Crystal record: Ca2ScVO6 (P4/mmm)

This crystal was built from Ba2LuTaO6 (P4/mmm; itself made from PbZrO3 by substitution) by replacing Lu by Sc, then replacing Ba by Sr, then replacing Sr by Ca, then replacing Ta by V.

How was it computed?
The geometry is from r2SCAN (VASP, 520 eV cutoff) under symmetry constraints. Values from the machine-learned potential PET-OMat-S follow a separate relaxation.

Computing times, on virtual CPUs of a shared Intel Xeon server
Method | k-points | One run
r2SCAN (VASP) | 9×9×4 | 3.4 min on 2 CPUs
MS2 (VASP) | 9×9×4 | 6.3 min on 1 CPU
PET-OMat-S | n/a | under 1 s on 1 CPU
One run is the wall time to compute the 10-atom cell from scratch, at fixed geometry with those k-points, plus any analysis of its bands, orbitals and charges, which differs between methods.

A machine-learned potential finds that this structure, once disturbed, distorts and gains at least 151 meV per atom. The density of states is a broadened average over interpolated bands, and can be 20% or more from the value at the Fermi level itself.

Where are the atoms?
The crystal is tetragonal (P4/mmm). Its primitive cell in extended XYZ format, in Å:
10
Lattice="0 3.931 0 0 0 3.931 7.7286 0 0" pbc="T T T"
O 2.091 0 0
O 0 0 1.965
O 0 1.965 0
O 5.638 0 0
O 3.864 0 1.965
O 3.864 1.965 0
Ca 1.799 1.965 1.965
Ca 5.93 1.965 1.965
Sc 0 0 0
V 3.864 0 0

What does the calculation predict?
Method | Formation energy (eV/atom) | Volume per atom (Å³) | Density of states at E_F (states/eV per atom)
r2SCAN | −3.095 | 11.94 | 0.09
PET-OMat-S | n/a | 12.31 | n/a

It has no band gap in r2SCAN, and the states at the Fermi level are mainly O p and V d.

What is known of its stability?
At 0 K, PET-OMat-S finds it unstable against strain.